Relaxed structures: Ga2TeS

In Ga2TeS at 1 GPa, every Ga atom was replaced by Hg or Pb. Each began in the structure of Ga2TeS, and the atoms and the lattice relaxed at 1 GPa within its symmetry.

Ga2TeS (P4/mmm), at 1 GPa, relaxed in LDA (VASP):
{"group": "P4/mmm", "cell": {"a": 3.868, "c": 5.46}, "sites": [["Ga", "1a", 0, 0, 0], ["Ga", "1d", 0.5, 0.5, 0.5], ["S", "1c", 0.5, 0.5, 0], ["Te", "1b", 0, 0, 0.5]]}

Ga2TeS (P4/mmm), at 1 GPa, relaxed in PBE (CP2K):
{"group": "P4/mmm", "cell": {"a": 3.977, "c": 5.603}, "sites": [["Ga", "1a", 0, 0, 0], ["Ga", "1d", 0.5, 0.5, 0.5], ["S", "1c", 0.5, 0.5, 0], ["Te", "1b", 0, 0, 0.5]]}

Hg2TeS (P4/mmm), at 1 GPa, relaxed in PBEsol (Quantum ESPRESSO):
{"group": "P4/mmm", "cell": {"a": 4.068, "c": 5.718}, "sites": [["Hg", "1a", 0, 0, 0], ["Hg", "1d", 0.5, 0.5, 0.5], ["S", "1c", 0.5, 0.5, 0], ["Te", "1b", 0, 0, 0.5]]}

Hg2TeS (P4/mmm), at 1 GPa, relaxed in LDA (VASP):
{"group": "P4/mmm", "cell": {"a": 4.038, "c": 5.676}, "sites": [["Hg", "1a", 0, 0, 0], ["Hg", "1d", 0.5, 0.5, 0.5], ["S", "1c", 0.5, 0.5, 0], ["Te", "1b", 0, 0, 0.5]]}

Hg2TeS (P4/mmm), at 1 GPa, relaxed in PBE (CP2K):
{"group": "P4/mmm", "cell": {"a": 4.16, "c": 5.846}, "sites": [["Hg", "1a", 0, 0, 0], ["Hg", "1d", 0.5, 0.5, 0.5], ["S", "1c", 0.5, 0.5, 0], ["Te", "1b", 0, 0, 0.5]]}

Pb2TeS (P4/mmm), at 1 GPa, relaxed in PBEsol (Quantum ESPRESSO):
{"group": "P4/mmm", "cell": {"a": 4.356, "c": 6.166}, "sites": [["Pb", "1a", 0, 0, 0], ["Pb", "1d", 0.5, 0.5, 0.5], ["S", "1c", 0.5, 0.5, 0], ["Te", "1b", 0, 0, 0.5]]}

Pb2TeS (P4/mmm), at 1 GPa, relaxed in LDA (VASP):
{"group": "P4/mmm", "cell": {"a": 4.33, "c": 6.127}, "sites": [["Pb", "1a", 0, 0, 0], ["Pb", "1d", 0.5, 0.5, 0.5], ["S", "1c", 0.5, 0.5, 0], ["Te", "1b", 0, 0, 0.5]]}

Pb2TeS (P4/mmm), at 1 GPa, relaxed in PBE (CP2K):
{"group": "P4/mmm", "cell": {"a": 4.448, "c": 6.296}, "sites": [["Pb", "1a", 0, 0, 0], ["Pb", "1d", 0.5, 0.5, 0.5], ["S", "1c", 0.5, 0.5, 0], ["Te", "1b", 0, 0, 0.5]]}
